Tetragonal BeNa2SiSe4 from first principles

BeNa2SiSe4 was modelled from BeAg2SiSe4 (I-4) by replacing Ag by Na.

How was it computed?
The DFT code relaxed the cell in r2SCAN, with the DFT code's soft PAW datasets, plane waves to 500 eV, Gaussian smearing of 0.02 eV. That geometry also served for the hybrid HSE06. A copy was also relaxed with PBEsol.

Computing times, on virtual CPUs of a shared Intel Xeon server
Method | k-points | One run
r2SCAN | 6×6×6 | 2.6 min on 1 CPU
PBEsol | 6×6×6 | 85 s on 1 CPU
r2SCAN+D4 | 6×6×6 | 1.7 min on 1 CPU
HSE06 | 3×3×3 | 93 s on 1 CPU
One run is the wall time to compute the 8-atom cell from scratch, at fixed geometry with those k-points, plus any analysis of its bands, orbitals and charges, which differs between methods.

The cell's proportions changed by 34% as it relaxed.

Where are the atoms?
The crystal is tetragonal (I-4). Its primitive cell in JSON:
{"lattice_angstrom": [[-3.2496, 3.2496, 4.4472], [3.2496, -3.2496, 4.4472], [3.2496, 3.2496, -4.4472]], "species": ["Be", "Si", "Se", "Se", "Se", "Se", "Na", "Na"], "fractional": [[0.5, 0.5, 0.0], [0.75, 0.25, 0.5], [0.4457, 0.8701, 0.0816], [0.1299, 0.2115, 0.5756], [0.7885, 0.3641, 0.9184], [0.6359, 0.5543, 0.4244], [0.0, 0.0, 0.0], [0.25, 0.75, 0.5]]}

What does the calculation predict?
Property | Method and value
Band gap (eV) | r2SCAN gives 3.35, HSE06 gives 3.69, PBEsol gives 2.58
Formation energy (eV/atom) | r2SCAN gives −0.972, PBEsol gives −0.812
Volume per atom (Å³) | r2SCAN gives 23.48, PBEsol gives 23.03
Mean static permittivity | r2SCAN gives 9.1, PBEsol gives 10.2

In r2SCAN the gap is direct; the valence edge is mainly Se p; the conduction edge is mainly Na s and Se s.

What is known of its stability?
At 0 K, r2SCAN finds no imaginary vibration at the zone centre, though PBEsol finds almost no stiffness against one strain.